Relaxed structures: Pt2Pd3Zn2

The outermost plane of Pd on both faces of a (100) film of Pt2Pd3Zn2 was replaced by Ni, Cu or Au. The film has 21 atoms in its cell. They relaxed, at the in-plane lattice that an earlier step gave it.

A (100) film of Pt2Pd3Zn2, about 13 Å thick (on the ordered crystal's own axes), relaxed in PBEsol:
21
Lattice="3.9126 0 0 0 5.8681 0 0 0 25.3631" pbc="T T F"
Pd 0 4.703 6.607
Zn 1.956 3.08 7.127
Pt 0 1.409 7.636
Pd 1.956 5.476 8.309
Pt 0 3.653 9.055
Zn 1.956 1.916 9.507
Pd 0 0.291 10.165
Pd 1.956 4.287 10.856
Zn 0 2.662 11.491
Pt 1.956 0.949 11.958
Pd 0 5.005 12.682
Pt 1.956 3.192 13.405
Zn 0 1.48 13.872
Pd 1.956 5.723 14.507
Pd 0 3.85 15.198
Zn 1.956 2.225 15.856
Pt 0 0.488 16.308
Pd 1.956 4.534 17.054
Pt 0 2.733 17.727
Zn 1.956 1.061 18.236
Pd 0 5.307 18.756

A (100) film of Pt2Pd3Zn2, about 13 Å thick (on the ordered crystal's own axes), with Ni for the outermost Pd, spin-polarized, relaxed in PBEsol:
21
Lattice="3.9126 0 0 0 5.8681 0 0 0 25.1499" pbc="T T F"
Ni 0 4.797 6.752
Zn 1.956 3.082 7.048
Pt 0 1.378 7.51
Pd 1.956 5.446 8.171
Pt 0 3.636 8.931
Zn 1.956 1.897 9.396
Pd 0 0.285 10.049
Pd 1.956 4.272 10.743
Zn 0 2.659 11.395
Pt 1.956 0.947 11.846
Pd 0 5.005 12.575
Pt 1.956 3.195 13.304
Zn 0 1.483 13.755
Pd 1.956 5.737 14.407
Pd 0 3.856 15.101
Zn 1.956 2.245 15.754
Pt 0 0.506 16.219
Pd 1.956 4.564 16.979
Pt 0 2.763 17.64
Zn 1.956 1.059 18.102
Ni 0 5.213 18.398

A (100) film of Pt2Pd3Zn2, about 13 Å thick (on the ordered crystal's own axes), with Cu for the outermost Pd, relaxed in PBEsol:
21
Lattice="3.9126 0 0 0 5.8681 0 0 0 25.1499" pbc="T T F"
Cu 0 4.784 6.691
Zn 1.956 3.057 7.071
Pt 0 1.393 7.522
Pd 1.956 5.429 8.148
Pt 0 3.63 8.945
Zn 1.956 1.882 9.409
Pd 0 0.28 10.049
Pd 1.956 4.287 10.741
Zn 0 2.661 11.391
Pt 1.956 0.95 11.85
Pd 0 5.005 12.575
Pt 1.956 3.192 13.3
Zn 0 1.481 13.759
Pd 1.956 5.723 14.409
Pd 0 3.862 15.101
Zn 1.956 2.26 15.741
Pt 0 0.512 16.205
Pd 1.956 4.58 17.002
Pt 0 2.749 17.628
Zn 1.956 1.085 18.079
Cu 0 5.226 18.459

A (100) film of Pt2Pd3Zn2, about 13 Å thick (on the ordered crystal's own axes), with Au for the outermost Pd, relaxed in PBEsol:
21
Lattice="3.9126 0 0 0 5.8681 0 0 0 25.1499" pbc="T T F"
Au 0 4.701 6.436
Zn 1.956 3.006 6.98
Pt 0 1.392 7.509
Pd 1.956 5.42 8.186
Pt 0 3.6 8.976
Zn 1.956 1.881 9.386
Pd 0 0.278 10.048
Pd 1.956 4.288 10.753
Zn 0 2.658 11.393
Pt 1.956 0.953 11.842
Pd 0 5.005 12.575
Pt 1.956 3.188 13.308
Zn 0 1.484 13.757
Pd 1.956 5.721 14.397
Pd 0 3.863 15.101
Zn 1.956 2.26 15.764
Pt 0 0.542 16.174
Pd 1.956 4.589 16.964
Pt 0 2.75 17.641
Zn 1.956 1.135 18.17
Au 0 5.308 18.714
